Computed properties of La2Pt6Ga (C2/m)

The starting structure is a calculated one from the Alexandria database (agm005751700).

The geometry is from r2SCAN (VASP, 450 eV cutoff) under symmetry constraints. Single-point runs followed with the hybrid HSE06 (VASP). Values from PBEsol (VASP) and the machine-learned potential MACE-MPA-0 follow a separate relaxation.

Computing times, on virtual CPUs of a shared Intel Xeon server
Method | k-points | One run
r2SCAN (VASP) | 6×6×5 | not given
r2SCAN (GPAW) | 6×6×5 | 32 min on 8 CPUs
PBEsol (VASP) | 6×6×5 | not given
rMS-RPBEl (VASP) | 6×6×5 | not given
HSE06 (VASP) | 6×6×6 | not given
MACE-MPA-0 | n/a | under 1 s on 1 CPU
One run is the wall time to compute the 9-atom cell from scratch, at fixed geometry with those k-points, plus any analysis of its bands, orbitals and charges, which differs between methods. HSE06 (VASP) takes its exact exchange from every second k-point along each axis.

HSE06 tends to make a metal's bands too wide and its moments too large, so a GGA is often nearer to measurement. The density of states is a broadened average over interpolated bands, and can be 20% or more from the value at the Fermi level itself.

Property | r2SCAN | HSE06 | PBEsol | MACE-MPA-0
Formation energy (eV/atom) | −1.050 | n/a | −0.931 | −0.975
Volume per atom (Å³) | 19.16 | n/a | 18.65 | 19.64
Bulk modulus (GPa) | n/a | n/a | n/a | 138
Density of states within 0.4 eV of E_F (states/eV per atom) | 0.36 | 0.28 | 0.39 | n/a

It has no band gap in r2SCAN. It has none in HSE06 either.

At 0 K, MACE-MPA-0 finds no imaginary vibration in a supercell of 72 atoms.

data_La2Pt6Ga
_symmetry_space_group_name_H-M 'C2/m'
_symmetry_Int_Tables_number 12
_cell_length_a 9.838
_cell_length_b 5.694
_cell_length_c 6.343
_cell_angle_alpha 90
_cell_angle_beta 103.89
_cell_angle_gamma 90
loop_
_atom_site_label
_atom_site_fract_x
_atom_site_fract_y
_atom_site_fract_z
Ga1 0 0 0
La1 0.3584 0 0.1551
Pt1 0.1179 0 0.6876
Pt2 0.1363 0.2567 0.3128